Relaxed structures: YInAlN3

The In and Y atoms of YInAlN3 were arranged in different patterns on the sites that they share. All patterns used one cell of 12 atoms with 4 of these sites, and the atoms and the lattice relaxed.

YInAlN3 (P-3m1), P-3m1 order with 0% unlike pairs, relaxed in PBE:
{"group": "P-3m1", "cell": {"a": 3.249, "c": 15.858}, "sites": [["Al", "2c", 0, 0, 0.2462], ["In", "2d", "1/3", "2/3", 0.9132], ["N", "1a", 0, 0, 0], ["N", "1b", 0, 0, 0.5], ["N", "2d", "1/3", "2/3", 0.1771], ["N", "2d", "1/3", "2/3", 0.6833], ["Y", "2d", "1/3", "2/3", 0.4077]]}
